Tetragonal RhCo3Ni2Al6 from first principles

The starting structure is that of NiAl (Pm-3m), with 1/2 of the Ni replaced by Co and 1/6 of the Ni replaced by Rh in one ordered arrangement.

How was it computed?
PBEsol: plane-wave DFT (our DFT code), gave the structure
HSE06: hybrid DFT (our DFT code), relaxed for itself
MACE-MPA-0: machine-learned potential, relaxed for itself
mBEEF: meta-GGA DFT (VASP), at the PBEsol geometry

Computing times, on virtual CPUs of a shared AMD EPYC server
Method | k-points | One run
PBEsol (our DFT code) | 7×7×7 | 75 s on 1 CPU
mBEEF (VASP) | 7×7×7 | not given
r2SCAN (our DFT code) | 7×7×7 | 1.8 min on 1 CPU
HSE06 (our DFT code) | 7×7×7 | 54 s on 16 CPUs
HISS (our DFT code) | 7×7×7 | 91 s on 16 CPUs
MACE-MPA-0 | n/a | under 1 s on 1 CPU
PBEsol+DMFT (w2dynamics) | 8×8×8 | not given
One run is the wall time to compute the 12-atom cell from scratch, at fixed geometry with those k-points, plus any analysis of its bands, orbitals and charges, which differs between methods. DMFT's k-points and times are for primitive cells, which can have fewer atoms, and one run covers its bands and all the iterations of its loop.

HSE06 tends to make a metal's bands too wide and its moments too large, so a GGA is often nearer to measurement. mBEEF is a meta-GGA that was fitted to molecules, solids and adsorption together. The density of states is a broadened average over interpolated bands, and can be 20% or more from the value at the Fermi level itself. The spins were started parallel, and another order may lie lower.

Where are the atoms?
data_RhCo3Ni2Al6
_symmetry_space_group_name_H-M 'I4/mmm'
_symmetry_Int_Tables_number 139
_cell_length_a 4.06
_cell_length_b 4.06
_cell_length_c 17.153
_cell_angle_alpha 90
_cell_angle_beta 90
_cell_angle_gamma 90
loop_
_atom_site_label
_atom_site_fract_x
_atom_site_fract_y
_atom_site_fract_z
Al1 0 0.5 0.0862
Al2 0 0.5 0.25
Co1 0 0 0.3329
Co2 0 0 0.5
Ni1 0 0 0.1694
Rh1 0 0 0

What does the calculation predict?
Property | Method and value
Formation energy (eV/atom) | PBEsol gives −0.683, MACE-MPA-0 gives −0.681
Spin moment per atom (μB) | PBEsol gives 0.07, HSE06 gives 0.33, mBEEF gives 0.21
Volume per atom (Å³) | PBEsol gives 11.78, MACE-MPA-0 gives 12.11
Bulk modulus (GPa) | PBEsol gives 187, MACE-MPA-0 gives 182
Density of states within 0.4 eV of E_F (states/eV per atom) | PBEsol gives 0.54, HSE06 gives 0.20, mBEEF gives 0.26
Shear modulus (GPa) | PBEsol gives 77, MACE-MPA-0 gives 89

It has no band gap in PBEsol, and the states at the Fermi level are mainly Co d and Ni d. It has none in HSE06 or HISS either. Dynamical mean-field theory (PBEsol+DMFT in w2dynamics; U = 7.3 eV and J = 0.88 eV on Co d; U = 8.5 eV and J = 0.93 eV on Ni d; U = 4.5 eV and J = 0.67 eV on Rh d) describes the paramagnet at 600 K. Such results depend on U and J. The paramagnet is a Fermi liquid. It has a mass enhancement of 1.4 and no large unscreened d moment.

What is known of its stability?
At 0 K, r2SCAN in our DFT code finds no imaginary vibration at the zone centre.